Relaxed structures: As2S2Se

In a sheet of As2S2Se, one As atom in 8 (site 2 of 2) was replaced by P, Zn or Pb. All runs used one cell of 20 atoms, in which the atoms and the in-plane lattice relaxed.

A sheet of As2S2Se, relaxed in r2SCAN:
20
Lattice="11.6952 0 0 0 9.6542 0 0 0 16.2024" pbc="T T F"
S 1.972 1.475 6.37
S 7.819 3.352 6.37
As 6.461 1.577 6.855
As 0.614 3.25 6.855
Se 10.028 5.58 7.32
Se 4.18 8.901 7.32
S 10.734 2.051 7.93
S 4.887 2.776 7.93
As 2.664 6.086 7.95
As 8.511 8.395 7.95
As 3.184 1.259 8.253
As 9.031 3.568 8.253
S 6.809 6.878 8.272
S 0.961 7.603 8.272
Se 7.515 0.753 8.883
Se 1.668 4.074 8.883
As 11.081 6.404 9.347
As 5.234 8.077 9.347
S 3.876 6.302 9.832
S 9.724 8.179 9.832

A sheet of As2S2Se, relaxed in PBEsol:
20
Lattice="11.5384 0 0 0 9.2369 0 0 0 16.2024" pbc="T T F"
S 1.839 1.29 6.356
S 7.609 3.329 6.356
As 6.273 1.515 6.846
As 0.504 3.104 6.846
Se 9.93 5.411 7.314
Se 4.161 8.444 7.314
S 10.468 1.887 7.906
S 4.699 2.731 7.906
As 2.74 5.806 7.947
As 8.51 8.049 7.947
As 3.029 1.188 8.255
As 8.798 3.431 8.255
S 6.84 6.506 8.296
S 1.071 7.35 8.296
Se 7.378 0.793 8.888
Se 1.609 3.826 8.888
As 11.034 6.133 9.357
As 5.265 7.722 9.357
S 3.93 5.908 9.847
S 9.699 7.947 9.847

A sheet of As2S2Se, relaxed in r2SCAN+rVV10:
20
Lattice="11.6115 0 0 0 9.4558 0 0 0 16.2024" pbc="T T F"
S 1.911 1.359 6.371
S 7.717 3.369 6.371
As 6.38 1.572 6.842
As 0.575 3.156 6.842
Se 9.992 5.516 7.318
Se 4.187 8.668 7.318
S 10.593 1.973 7.907
S 4.787 2.755 7.907
As 2.678 5.924 7.951
As 8.484 8.26 7.951
As 3.128 1.196 8.252
As 8.933 3.532 8.252
S 6.824 6.701 8.296
S 1.018 7.483 8.296
Se 7.425 0.788 8.885
Se 1.619 3.94 8.885
As 11.037 6.3 9.361
As 5.231 7.884 9.361
S 3.894 6.087 9.832
S 9.7 8.096 9.832

A sheet of As2S2Se, relaxed in HSE06:
20
Lattice="11.6609 0 0 0 9.8253 0 0 0 16.2024" pbc="T T F"
S 2.074 1.666 6.343
S 7.905 3.247 6.343
As 6.49 1.539 6.854
As 0.66 3.374 6.854
Se 9.948 5.592 7.349
Se 4.118 9.146 7.349
S 10.824 2.122 7.967
S 4.994 2.791 7.967
As 2.61 6.29 7.951
As 8.441 8.448 7.951
S 6.667 7.035 8.235
S 0.836 7.703 8.235
As 3.22 1.377 8.252
As 9.05 3.535 8.252
Se 7.543 0.679 8.854
Se 1.712 4.233 8.854
As 11.001 6.451 9.348
As 5.171 8.286 9.348
S 3.756 6.578 9.86
S 9.587 8.16 9.86

A sheet of As2S2Se, relaxed in HISS:
20
Lattice="11.5465 0 0 0 9.9233 0 0 0 16.2024" pbc="T T F"
S 2.09 1.728 6.367
S 7.863 3.234 6.367
As 6.453 1.548 6.863
As 0.68 3.413 6.863
Se 9.825 5.616 7.376
Se 4.051 9.268 7.376
As 2.569 6.358 7.932
As 8.343 8.527 7.932
S 10.755 2.185 8.004
S 4.982 2.777 8.004
S 6.564 7.147 8.198
S 0.791 7.738 8.198
As 3.204 1.397 8.271
As 8.977 3.565 8.271
Se 7.495 0.655 8.827
Se 1.722 4.307 8.827
As 10.867 6.51 9.34
As 5.093 8.375 9.34
S 3.684 6.689 9.835
S 9.457 8.196 9.835

P substituting for As (site 2 of 2) in a sheet of As2S2Se, 1 in 8, relaxed in r2SCAN:
20
Lattice="11.6465 -0.0383 0 -0.0296 9.6598 0 0 0 16.2024" pbc="T T F"
S 2 1.542 6.341
S 7.825 3.271 6.336
As 6.43 1.534 6.844
As 0.633 3.301 6.834
Se 9.954 5.548 7.328
Se 4.084 8.894 7.313
S 10.74 2.042 7.938
S 4.902 2.762 7.947
As 8.43 8.34 7.938
P 2.592 6.104 8.067
As 3.175 1.271 8.242
As 8.994 3.512 8.24
S 6.713 6.843 8.285
S 0.976 7.531 8.296
Se 7.486 0.702 8.867
Se 1.67 4.145 8.872
As 5.145 8.073 9.331
As 10.992 6.345 9.369
S 3.759 6.3 9.827
S 9.667 8.154 9.81

P substituting for As (site 2 of 2) in a sheet of As2S2Se, 1 in 8, relaxed in PBEsol:
20
Lattice="11.4972 -0.0557 0 -0.0451 9.2206 0 0 0 16.2024" pbc="T T F"
S 1.852 1.325 6.349
S 7.608 3.234 6.309
As 6.237 1.458 6.834
As 0.518 3.137 6.831
Se 9.869 5.366 7.3
Se 4.039 8.396 7.323
S 10.463 1.857 7.915
S 4.711 2.711 7.914
As 8.428 7.977 7.93
P 2.652 5.806 8.067
As 8.758 3.37 8.229
As 3.025 1.189 8.258
S 6.748 6.444 8.286
S 1.087 7.277 8.363
Se 7.35 0.738 8.873
Se 1.601 3.883 8.886
As 5.182 7.677 9.338
As 10.933 6.046 9.373
S 3.824 5.859 9.827
S 9.636 7.898 9.82

P substituting for As (site 2 of 2) in a sheet of As2S2Se, 1 in 8, relaxed in r2SCAN+rVV10:
20
Lattice="11.5689 -0.0422 0 -0.0334 9.441 0 0 0 16.2024" pbc="T T F"
S 7.712 3.295 6.332
S 1.919 1.394 6.359
As 6.345 1.53 6.827
As 0.589 3.191 6.828
Se 9.933 5.481 7.314
Se 4.094 8.63 7.312
S 10.584 1.957 7.913
S 4.791 2.739 7.913
As 8.412 8.199 7.934
P 2.607 5.917 8.074
As 3.121 1.193 8.248
As 8.891 3.484 8.232
S 6.746 6.648 8.299
S 1.044 7.399 8.343
Se 7.395 0.744 8.868
Se 1.616 3.991 8.884
As 5.154 7.85 9.341
As 10.948 6.229 9.38
S 3.798 6.049 9.82
S 9.654 8.067 9.802

P substituting for As (site 2 of 2) in a sheet of As2S2Se, 1 in 8, relaxed in HSE06:
20
Lattice="11.5997 -0.0344 0 -0.0255 9.8934 0 0 0 16.2024" pbc="T T F"
S 2.139 1.799 6.299
S 7.938 3.141 6.316
As 6.471 1.49 6.849
As 0.693 3.467 6.83
Se 4.002 9.227 7.341
Se 9.845 5.566 7.372
As 8.336 8.423 7.946
S 10.865 2.141 7.988
S 5.04 2.781 7.997
P 2.527 6.372 8.057
As 3.218 1.427 8.234
S 6.529 7.057 8.249
S 0.82 7.666 8.214
As 9.026 3.471 8.251
Se 7.516 0.606 8.842
Se 1.732 4.361 8.832
As 5.054 8.358 9.332
As 10.899 6.422 9.366
S 9.497 8.143 9.85
S 3.597 6.673 9.859

P substituting for As (site 2 of 2) in a sheet of As2S2Se, 1 in 8, relaxed in HISS:
20
Lattice="11.4754 -0.0303 0 -0.0213 10.0513 0 0 0 16.2024" pbc="T T F"
S 2.189 1.922 6.316
S 7.928 3.1 6.334
As 0.732 3.55 6.841
As 6.447 1.491 6.858
Se 9.69 5.596 7.408
Se 3.919 9.438 7.373
As 8.216 8.524 7.93
S 10.829 2.234 8.036
S 5.064 2.775 8.043
P 2.474 6.511 8.038
S 0.736 7.732 8.149
S 6.382 7.224 8.208
As 3.215 1.489 8.251
As 8.962 3.491 8.271
Se 7.479 0.559 8.81
Se 1.767 4.488 8.8
As 4.954 8.521 9.325
As 10.746 6.504 9.353
S 3.484 6.881 9.845
S 9.329 8.181 9.835

Zn substituting for As (site 2 of 2) in a sheet of As2S2Se, 1 in 8, spin-polarized, relaxed in r2SCAN:
20
Lattice="11.8822 -0.1459 0 -0.1123 9.4196 0 0 0 16.2024" pbc="T T F"
S 7.959 3.173 6.152
S 1.829 1.327 6.577
As 6.509 1.488 6.648
Se 3.997 8.564 7.026
As 0.659 3.209 7.205
Se 10.25 5.429 7.259
S 7.015 6.69 7.635
S 4.952 2.711 7.701
As 8.72 8.227 7.832
S 10.722 1.918 7.968
As 9.068 3.486 8.104
As 3.317 1.144 8.237
Se 7.523 0.662 8.731
S 0.818 7.54 8.786
As 5.405 7.729 8.771
Zn 2.299 5.923 9.067
Se 1.739 3.602 9.296
As 10.996 6.159 9.476
S 4.469 5.949 9.652
S 9.454 7.805 9.901

Zn substituting for As (site 2 of 2) in a sheet of As2S2Se, 1 in 8, spin-polarized, relaxed in PBEsol:
20
Lattice="11.7273 -0.0723 0 -0.0576 9.01 0 0 0 16.2024" pbc="T T F"
S 7.649 3.265 6.15
S 1.768 1.176 6.571
As 6.258 1.522 6.724
Se 4.06 8.174 7.067
As 0.599 3.09 7.157
Se 10.18 5.348 7.182
S 10.464 1.829 7.666
S 7.106 6.354 7.75
S 4.722 2.734 7.839
As 8.745 7.97 7.808
As 8.878 3.435 8.034
As 3.144 1.096 8.333
S 1.057 7.192 8.727
Se 7.425 0.788 8.75
As 5.46 7.396 8.846
Zn 2.457 5.526 9.11
Se 1.532 3.326 9.354
As 11.02 5.955 9.412
S 4.608 5.52 9.675
S 9.563 7.681 9.869

Zn substituting for As (site 2 of 2) in a sheet of As2S2Se, 1 in 8, spin-polarized, relaxed in r2SCAN+rVV10:
20
Lattice="11.7924 -0.1718 0 -0.1353 9.1563 0 0 0 16.2024" pbc="T T F"
S 7.87 3.13 6.096
S 1.75 1.187 6.594
As 6.422 1.444 6.604
Se 3.957 8.229 7.004
As 0.632 3.105 7.204
Se 10.22 5.333 7.248
S 4.848 2.672 7.625
S 7 6.432 7.622
As 8.669 8.008 7.827
S 10.575 1.824 7.936
As 8.953 3.424 8.061
As 3.273 1.067 8.226
Se 7.421 0.677 8.712
As 5.383 7.46 8.752
S 0.854 7.383 8.927
Zn 2.308 5.733 9.139
Se 1.678 3.431 9.321
As 10.908 5.974 9.512
S 4.482 5.7 9.7
S 9.371 7.63 9.914

Zn substituting for As (site 2 of 2) in a sheet of As2S2Se, 1 in 8, spin-polarized, relaxed in HSE06:
20
Lattice="11.8544 -0.157 0 -0.12 9.489 0 0 0 16.2024" pbc="T T F"
S 7.967 3.158 6.175
S 1.871 1.407 6.546
As 6.511 1.484 6.646
Se 3.963 8.682 6.998
As 0.675 3.255 7.202
Se 10.222 5.424 7.317
S 6.973 6.783 7.542
S 4.983 2.707 7.731
As 8.701 8.256 7.838
S 10.736 1.914 7.938
As 9.077 3.452 8.122
As 3.319 1.188 8.229
Se 7.507 0.617 8.71
As 5.38 7.811 8.692
S 0.74 7.585 8.883
Zn 2.256 5.972 9.095
Se 1.756 3.624 9.289
As 10.903 6.165 9.534
S 4.473 6.059 9.615
S 9.332 7.78 9.922

Zn substituting for As (site 2 of 2) in a sheet of As2S2Se, 1 in 8, spin-polarized, relaxed in HISS:
20
Lattice="11.735 -0.1682 0 -0.1276 9.503 0 0 0 16.2024" pbc="T T F"
S 7.883 3.192 6.217
S 1.811 1.366 6.594
As 6.469 1.497 6.643
Se 3.906 8.677 6.987
As 0.661 3.228 7.219
Se 10.135 5.421 7.364
S 6.936 6.843 7.489
S 4.906 2.67 7.704
As 8.627 8.323 7.837
S 10.601 1.929 7.982
As 3.289 1.138 8.228
As 8.977 3.48 8.156
As 5.321 7.784 8.64
Se 7.418 0.623 8.696
S 0.739 7.581 8.917
Zn 2.219 5.951 9.083
Se 1.74 3.624 9.277
S 4.448 6.026 9.525
As 10.768 6.189 9.559
S 9.218 7.805 9.907

Pb substituting for As (site 2 of 2) in a sheet of As2S2Se, 1 in 8, relaxed in r2SCAN:
20
Lattice="11.935 0.2603 0 0.2082 9.5578 0 0 0 16.2024" pbc="T T F"
S 2.02 1.441 6.379
S 7.975 3.544 6.504
As 6.64 1.749 6.991
As 0.597 3.154 6.985
Se 4.595 8.949 7.185
Se 10.322 5.701 7.339
Pb 3.021 6.026 7.524
S 4.928 2.928 7.871
S 0.89 7.635 7.938
S 10.917 2.17 7.976
As 8.887 8.57 8.098
As 3.285 1.333 8.224
As 9.283 3.73 8.335
S 7.229 6.995 8.358
Se 1.775 3.863 8.919
Se 7.651 0.996 9.067
As 11.582 6.632 9.228
As 5.523 8.124 9.304
S 4.248 6.432 9.835
S 10.066 8.208 9.965

Pb substituting for As (site 2 of 2) in a sheet of As2S2Se, 1 in 8, relaxed in PBEsol:
20
Lattice="11.8505 0.2747 0 0.2292 9.0571 0 0 0 16.2024" pbc="T T F"
S 1.95 1.23 6.333
S 7.86 3.494 6.514
As 0.484 2.948 6.933
As 6.514 1.695 7.027
Se 4.675 8.435 7.054
Se 10.343 5.5 7.409
Pb 2.984 5.778 7.472
S 4.775 2.89 7.837
S 10.744 1.962 7.956
S 0.945 7.417 8.078
As 3.188 1.244 8.191
As 8.98 8.148 8.156
S 7.337 6.549 8.335
As 9.151 3.549 8.368
Se 1.72 3.595 8.873
Se 7.56 1.038 9.117
As 5.595 7.691 9.196
As 11.613 6.332 9.342
S 4.34 5.963 9.729
S 10.04 7.859 10.102

Pb substituting for As (site 2 of 2) in a sheet of As2S2Se, 1 in 8, relaxed in r2SCAN+rVV10:
20
Lattice="11.8784 0.2431 0 0.1991 9.3 0 0 0 16.2024" pbc="T T F"
S 1.986 1.317 6.339
S 7.88 3.546 6.537
As 0.557 3.035 6.932
As 6.574 1.729 7.021
Se 4.614 8.64 7.142
Se 10.327 5.605 7.352
Pb 2.983 5.843 7.493
S 10.8 2.047 7.907
S 4.825 2.874 7.869
S 0.944 7.527 8.028
As 8.881 8.378 8.132
As 3.221 1.233 8.201
As 9.232 3.655 8.342
S 7.259 6.766 8.372
Se 1.709 3.696 8.898
Se 7.578 1.024 9.108
As 11.564 6.479 9.278
As 5.516 7.86 9.281
S 4.283 6.125 9.78
S 10.042 8.052 10.014

Pb substituting for As (site 2 of 2) in a sheet of As2S2Se, 1 in 8, relaxed in HSE06:
20
Lattice="11.9146 0.2651 0 0.2084 9.7085 0 0 0 16.2024" pbc="T T F"
S 2.084 1.584 6.424
S 8.053 3.466 6.435
As 6.664 1.726 6.934
As 0.641 3.257 7.031
Se 10.252 5.716 7.298
Se 4.563 9.18 7.289
Pb 3.039 6.185 7.581
S 5.039 2.969 7.874
S 0.821 7.668 7.86
S 10.982 2.244 8.013
As 8.788 8.584 8.044
As 3.35 1.462 8.265
As 9.281 3.729 8.299
S 7.086 7.099 8.388
Se 1.81 4.008 8.945
Se 7.682 0.924 8.977
As 11.506 6.671 9.156
As 5.482 8.314 9.388
S 4.107 6.71 9.934
S 10.001 8.239 9.89
